In4SbPBi2 (I-4)

In4SbPBi2 was modelled from In2SbBi (I-42d) by replacing 50% of the Sb by P in an ordered pattern.

Structure relaxed by r2SCAN in our DFT code. Relaxed separately: PBEsol (our DFT code) and the machine-learned potential PET-MAD-S 1.6+D3(BJ).

Computing times, on virtual CPUs of a shared AMD EPYC server
Method | k-points | One run
r2SCAN (our DFT code) | 5×5×5 | 92 s on 1 CPU
r2SCAN (VASP) | 5×5×5 | not given
PBEsol (our DFT code) | 5×5×5 | 58 s on 1 CPU
mBJ (VASP) | 5×5×5 | not given
HSE06 (our DFT code) | 3×3×3 | 2.3 min on 1 CPU
HSEsol (VASP) | 3×3×3 | not given
PET-MAD-S 1.6+D3(BJ) | n/a | under 1 s on 1 CPU
One run is the wall time to compute the 8-atom cell from scratch, at fixed geometry with those k-points, plus any analysis of its bands, orbitals and charges, which differs between methods. Semilocal runs correct the energies, forces and stresses of HSE06 (our DFT code) and HSEsol (VASP) for a coarse k-mesh, and a single run's time leaves them out.

The formation energy's elemental references include orthorhombic P.

The crystal is tetragonal (I-4). Its primitive cell in extended XYZ format, in Å:
8
Lattice="-3.2496 3.2496 6.4514 3.2496 -3.2496 6.4514 3.2496 3.2496 -6.4514" pbc="T T T"
In 1.74 1.454 4.756
In 4.704 1.51 1.696
In 1.51 1.795 -1.696
In -1.454 1.74 8.147
P 3.25 0 3.226
Sb 0 0 6.451
Bi 0 3.25 3.226
Bi 0 0 0

At 0 K, r2SCAN finds no imaginary vibration at the zone centre. Its r2SCAN energy of mixing from In2SbBi and In2PBi in the I-42d structure is +7 meV/atom.

Property | Method and value
Formation energy (eV/atom) | r2SCAN gives −0.168, PBEsol gives −0.019, PET-MAD-S 1.6+D3(BJ) gives −0.141
Volume per atom (Å³) | r2SCAN gives 34.06, PBEsol gives 33.50, PET-MAD-S 1.6+D3(BJ) gives 33.29
Bulk modulus (GPa) | PBEsol gives 43, PET-MAD-S 1.6+D3(BJ) gives 45
Shear modulus (GPa) | PBEsol gives 19, PET-MAD-S 1.6+D3(BJ) gives 21

It has no band gap in r2SCAN. It has none in HSE06 or HSEsol either. VdW-DF2 in the program VASP disagrees on the volume per atom, giving 38.76 Å³.